Crystal record: Hf4ZrC4P (R3m)

Hf4ZrC4P was derived from Hf4ZrC4N (R3m; itself made from HfC by substitution) by replacing N by P.

Method
Structure relaxed by PBE in the program VASP. Relaxed separately: the machine-learned potential MACE-MPA-0.

Computing times, on virtual CPUs of a shared server
Method | k-points | One run
PBE (VASP) | 11×11×11 | 2.7 min on 6 CPUs
LAK (VASP) | 11×11×11 | 4.9 min on 16 CPUs
MACE-MPA-0 | n/a | under 1 s on 1 CPU
One run is the wall time to compute the 10-atom cell from scratch, at fixed geometry with those k-points, plus any analysis of its bands, orbitals and charges, which differs between methods.

The density of states is a broadened average over interpolated bands, and can be 20% or more from the value at the Fermi level itself. The formation energy's elemental references include diamond-cubic C and orthorhombic P.

Structure
The crystal is trigonal (R3m). Its primitive cell in JSON:
{"lattice_angstrom": [[-3.3542, 0.0, 0.0], [1.6771, -2.9048, 0.0], [1.6771, 0.9683, 14.0173]], "species": ["C", "C", "C", "C", "P", "Zr", "Hf", "Hf", "Hf", "Hf"], "fractional": [[0.6085, 0.3042, 0.9127], [0.9904, 0.4952, 0.4856], [0.1965, 0.0982, 0.2947], [0.4028, 0.7014, 0.1042], [0.8011, 0.9006, 0.7017], [0.3822, 0.1911, 0.5733], [0.0095, 0.0047, 0.0142], [0.2186, 0.6093, 0.8279], [0.5905, 0.7952, 0.3857], [0.8, 0.4, 0.2]]}

Properties
Formation energy (eV/atom): PBE gives −1.054, MACE-MPA-0 gives −1.052
Volume per atom (Å³): PBE gives 13.66, MACE-MPA-0 gives 13.58
Bulk modulus (GPa): MACE-MPA-0 gives 235
Density of states at E_F (states/eV per atom): PBE gives 0.15

It has no band gap in PBE, and the states at the Fermi level are mainly Hf d and C p.

Stability
At 0 K, MACE-MPA-0 finds no imaginary vibration in a supercell of 40 atoms.